Relaxed structures: W2Se3Te

The amount of Cl in W2Se3Te was varied, by putting it in place of one Se atom (site 2 of 3) in cells of 24 and 12 atoms. In each cell the atoms and the lattice relaxed.

Cl substituting for Se (site 2 of 3) in W2Se3Te (P3m1), 8.33% Cl, relaxed in rev-vdW-DF2 (VASP):
{"group": "P3m1", "cell": {"a": 6.682, "c": 13.346}, "sites": [["Cl", "1c", "2/3", "1/3", 0.3759], ["Se", "1a", 0, 0, 0.6204], ["Se", "1a", 0, 0, 0.8712], ["Se", "3d", 0.0001, 0.5001, 0.8714], ["Se", "3d", 0.1659, 0.3318, 0.3876], ["Se", "3d", 0.5002, 0.0004, 0.6203], ["Te", "1c", "2/3", "1/3", 0.1191], ["Te", "3d", 0.1669, 0.3337, 0.1156], ["W", "1a", 0, 0, 0.2615], ["W", "1c", "2/3", "1/3", 0.7461], ["W", "3d", 0.01, 0.505, 0.2612], ["W", "3d", 0.1667, 0.3334, 0.7458]]}

Cl substituting for Se (site 2 of 3) in W2Se3Te (P3m1), 16.7% Cl, relaxed in rev-vdW-DF2 (VASP):
12
Lattice="3.3312 0 0 -1.6656 2.8849 0 0 0 26.9116" pbc="T T T"
Te 0 0 1.566
W 1.666 0.962 3.452
Cl 0 0 5.223
Se 1.666 0.962 8.394
W 0 0 10.072
Se 1.666 0.962 11.748
Te 0 0 15.045
W 1.666 0.962 16.964
Se 0 0 18.628
Se 1.666 0.962 21.781
W 0 0 23.459
Se 1.666 0.962 25.137
